Relaxed structures: CdZn4S2Te3

In CdZn4S2Te3, every Cd atom was replaced by Hg or Pb. Each began in the structure of CdZn4S2Te3, and the atoms and the lattice relaxed within its symmetry.

CdZn4S2Te3 (Cm), relaxed in HSE06 (VASP):
{"group": "Cm", "cell": {"a": 13.875, "b": 4.212, "c": 10.249, "beta": 119.13}, "sites": [["Cd", "2a", 0.0169, 0, 0.5312], ["S", "2a", 0.1156, 0.5, 0.6807], ["S", "2a", 0.1962, 0, 0.0383], ["Te", "2a", 0.2898, 0.5, 0.4382], ["Te", "2a", 0.4034, 0, 0.8491], ["Te", "2a", 0.4954, 0.5, 0.2434], ["Zn", "2a", 0.1146, 0.5, 0.9101], ["Zn", "2a", 0.195, 0, 0.2678], ["Zn", "2a", 0.2906, 0.5, 0.6978], ["Zn", "2a", 0.3825, 0, 0.0933]]}

CdZn4S2Te3 (Cm), relaxed in PBEsol (VASP):
{"group": "Cm", "cell": {"a": 13.711, "b": 4.166, "c": 10.128, "beta": 119.17}, "sites": [["Cd", "2a", 0.4827, 0.5, 0.4679], ["S", "2a", 0.3041, 0.5, 0.9624], ["S", "2a", 0.3838, 0, 0.318], ["Te", "2a", 0.0046, 0, 0.7567], ["Te", "2a", 0.0963, 0.5, 0.1509], ["Te", "2a", 0.2107, 0, 0.5624], ["Zn", "2a", 0.118, 0.5, 0.9071], ["Zn", "2a", 0.2096, 0, 0.3026], ["Zn", "2a", 0.3052, 0.5, 0.7332], ["Zn", "2a", 0.385, 0, 0.0888]]}

HgZn4S2Te3 (Cm), relaxed in HSE06 (VASP):
{"group": "Cm", "cell": {"a": 13.893, "b": 4.215, "c": 10.259, "beta": 119.22}, "sites": [["Hg", "2a", 0.0135, 0, 0.5269], ["S", "2a", 0.1162, 0.5, 0.6816], ["S", "2a", 0.1969, 0, 0.0389], ["Te", "2a", 0.2888, 0.5, 0.4392], ["Te", "2a", 0.4042, 0, 0.8498], ["Te", "2a", 0.4961, 0.5, 0.2427], ["Zn", "2a", 0.115, 0.5, 0.9098], ["Zn", "2a", 0.1961, 0, 0.2681], ["Zn", "2a", 0.2905, 0.5, 0.6999], ["Zn", "2a", 0.3826, 0, 0.0931]]}

HgZn4S2Te3 (Cm), relaxed in PBEsol (VASP):
{"group": "Cm", "cell": {"a": 13.733, "b": 4.172, "c": 10.139, "beta": 119.23}, "sites": [["Hg", "2a", 0.0143, 0, 0.5285], ["S", "2a", 0.1173, 0.5, 0.6836], ["S", "2a", 0.1966, 0, 0.0383], ["Te", "2a", 0.2876, 0.5, 0.4383], ["Te", "2a", 0.4045, 0, 0.8495], ["Te", "2a", 0.4957, 0.5, 0.2418], ["Zn", "2a", 0.1157, 0.5, 0.9115], ["Zn", "2a", 0.1957, 0, 0.267], ["Zn", "2a", 0.2906, 0.5, 0.6993], ["Zn", "2a", 0.382, 0, 0.0924]]}

HgZn4S2Te3 (Cm), relaxed in r2SCAN (VASP):
{"group": "Cm", "cell": {"a": 13.822, "b": 4.203, "c": 10.21, "beta": 119.14}, "sites": [["Hg", "2a", 0.4862, 0.5, 0.4719], ["S", "2a", 0.303, 0.5, 0.9611], ["S", "2a", 0.3818, 0, 0.3153], ["Te", "2a", 0.0048, 0, 0.7589], ["Te", "2a", 0.0955, 0.5, 0.1509], ["Te", "2a", 0.2128, 0, 0.5621], ["Zn", "2a", 0.1178, 0.5, 0.9077], ["Zn", "2a", 0.2091, 0, 0.3004], ["Zn", "2a", 0.3046, 0.5, 0.7332], ["Zn", "2a", 0.3843, 0, 0.0885]]}

PbZn4S2Te3 (Cm), relaxed in PBEsol (VASP):
{"group": "Cm", "cell": {"a": 14.075, "b": 4.241, "c": 9.831, "beta": 115.52}, "sites": [["Pb", "2a", 0.0138, 0, 0.5642], ["S", "2a", 0.1475, 0.5, 0.6999], ["S", "2a", 0.1953, 0, 0.0361], ["Te", "2a", 0.2649, 0.5, 0.4093], ["Te", "2a", 0.4168, 0, 0.8451], ["Te", "2a", 0.4796, 0.5, 0.2347], ["Zn", "2a", 0.1246, 0.5, 0.9185], ["Zn", "2a", 0.173, 0, 0.2585], ["Zn", "2a", 0.3099, 0.5, 0.6958], ["Zn", "2a", 0.3746, 0, 0.0879]]}

PbZn4S2Te3 (Cm), relaxed in r2SCAN (VASP):
{"group": "Cm", "cell": {"a": 14.155, "b": 4.272, "c": 10.003, "beta": 115.76}, "sites": [["Pb", "2a", 0.0143, 0, 0.5565], ["S", "2a", 0.1467, 0.5, 0.7039], ["S", "2a", 0.196, 0, 0.0382], ["Te", "2a", 0.2642, 0.5, 0.4139], ["Te", "2a", 0.4156, 0, 0.8443], ["Te", "2a", 0.4799, 0.5, 0.2301], ["Zn", "2a", 0.1242, 0.5, 0.9198], ["Zn", "2a", 0.1759, 0, 0.2596], ["Zn", "2a", 0.308, 0.5, 0.698], ["Zn", "2a", 0.375, 0, 0.0856]]}

PbZn4S2Te3 (Cm), held on the lattice of CdZn4S2Te3, relaxed in HSE06 (VASP):
{"group": "Cm", "cell": {"a": 13.875, "b": 4.212, "c": 10.249, "beta": 119.13}, "sites": [["Pb", "2a", 0.4803, 0.5, 0.4586], ["S", "2a", 0.3041, 0.5, 0.9561], ["S", "2a", 0.3567, 0, 0.2841], ["Te", "2a", 0.02, 0, 0.7801], ["Te", "2a", 0.0883, 0.5, 0.1557], ["Te", "2a", 0.2317, 0, 0.5753], ["Zn", "2a", 0.1262, 0.5, 0.9257], ["Zn", "2a", 0.1968, 0, 0.301], ["Zn", "2a", 0.3189, 0.5, 0.7399], ["Zn", "2a", 0.377, 0, 0.0735]]}

PbZn4S2Te3 (Cm), held on the lattice of CdZn4S2Te3, relaxed in PBEsol (VASP):
{"group": "Cm", "cell": {"a": 13.711, "b": 4.166, "c": 10.128, "beta": 119.17}, "sites": [["Pb", "2a", 0.0205, 0, 0.5439], ["S", "2a", 0.1462, 0.5, 0.7192], ["S", "2a", 0.1952, 0, 0.0435], ["Te", "2a", 0.2675, 0.5, 0.4227], ["Te", "2a", 0.4122, 0, 0.8444], ["Te", "2a", 0.4787, 0.5, 0.2199], ["Zn", "2a", 0.1235, 0.5, 0.9279], ["Zn", "2a", 0.1794, 0, 0.2586], ["Zn", "2a", 0.3042, 0.5, 0.6974], ["Zn", "2a", 0.3725, 0, 0.0726]]}

PbZn4S2Te3 (Cm), held on the lattice of CdZn4S2Te3, relaxed in r2SCAN (VASP):
{"group": "Cm", "cell": {"a": 13.805, "b": 4.199, "c": 10.199, "beta": 119.13}, "sites": [["Pb", "2a", 0.0204, 0, 0.5436], ["S", "2a", 0.1462, 0.5, 0.7192], ["S", "2a", 0.1955, 0, 0.044], ["Te", "2a", 0.2671, 0.5, 0.4231], ["Te", "2a", 0.4122, 0, 0.8436], ["Te", "2a", 0.4784, 0.5, 0.2191], ["Zn", "2a", 0.1237, 0.5, 0.9275], ["Zn", "2a", 0.1795, 0, 0.2592], ["Zn", "2a", 0.304, 0.5, 0.6978], ["Zn", "2a", 0.3729, 0, 0.0728]]}
